Monoclinic MnOsSi from first principles

MnOsSi was modelled from MnFeSi (P3m1) by replacing Fe by Os.

PBEsol: plane-wave DFT, gave the structure
PET-OMat-S: machine-learned potential, relaxed for itself

Computing times, on virtual CPUs of a shared AMD EPYC server
Method | k-points | One run
PBEsol | 9×9×9 | 1.7 min on 6 CPUs
r2SCAN | 9×9×9 | 2.8 min on 4 CPUs
PET-OMat-S | n/a | under 1 s on 1 CPU
PBEsol+DMFT (w2dynamics) | 10×10×6 | not given
One run is the wall time to compute the 12-atom cell from scratch, at fixed geometry with those k-points, plus any analysis of its bands, orbitals and charges, which differs between methods. DMFT's k-points and times are for primitive cells, which can have fewer atoms, and one run covers its bands and all the iterations of its loop.

To within 0.02 Å, the relaxed crystal has the higher symmetry P3m1. In a test of crystals so near a higher symmetry, about one in twenty had stopped over 1 meV per atom short of its minimum. The formation energy's elemental references include antiferromagnetic fcc Mn. The density of states is a broadened average over interpolated bands, and can be 20% or more from the value at the Fermi level itself. Bulk MnOsSi was computed with one antiparallel order, which can lower its symmetry. At its relaxed geometry under PBEsol, the parallel order ends within 15 meV per magnetic atom, so the true order is left open.

The crystal is monoclinic (Cm). Its 12-atom cell in extended XYZ format, in Å:
12
Lattice="-4.0672 0 0 2.0336 -3.5166 -5.0569 2.0336 -3.5173 5.0574" pbc="T T T"
Si -2.034 -1.173 -1.654
Si 2.034 -5.863 1.56
Si 0 -4.69 -1.653
Si 0 -2.346 1.559
Mn 2.034 -3.517 -5.009
Mn 0 -4.688 0.808
Mn 2.034 -3.518 0.048
Mn -2.034 -1.171 0.808
Os -2.034 -3.516 -2.562
Os 0 -2.344 -0.874
Os -2.034 -3.517 2.495
Os 2.034 -5.86 -0.874

Formation energy (eV/atom): PBEsol gives −0.351, PET-OMat-S gives −0.332
Volume per atom (Å³): PBEsol gives 12.06, PET-OMat-S gives 12.45
Bulk modulus (GPa): PET-OMat-S gives 249
Density of states within 0.4 eV of E_F (states/eV per atom): PBEsol gives 0.42

It has no band gap in PBEsol, and the states at the Fermi level are mainly Mn d and Os d. The hybrid HSE06 in a DFT program has no result, as its electronic state failed the program's own checks. The hybrid HSEsol in a DFT program has no result, as its electronic state failed the program's own checks. Dynamical mean-field theory (PBEsol+DMFT in w2dynamics; U = 6 eV and J = 0.76 eV on Mn d) describes the paramagnet at 600 K. Such results depend on U and J. The paramagnet is a bad metal, in which d electrons of Mn scatter too strongly to form quasiparticles, so it has no mass enhancement. It has unscreened d moments of up to 2.5 μB.

At 0 K, PET-OMat-S finds no imaginary vibration at the zone centre.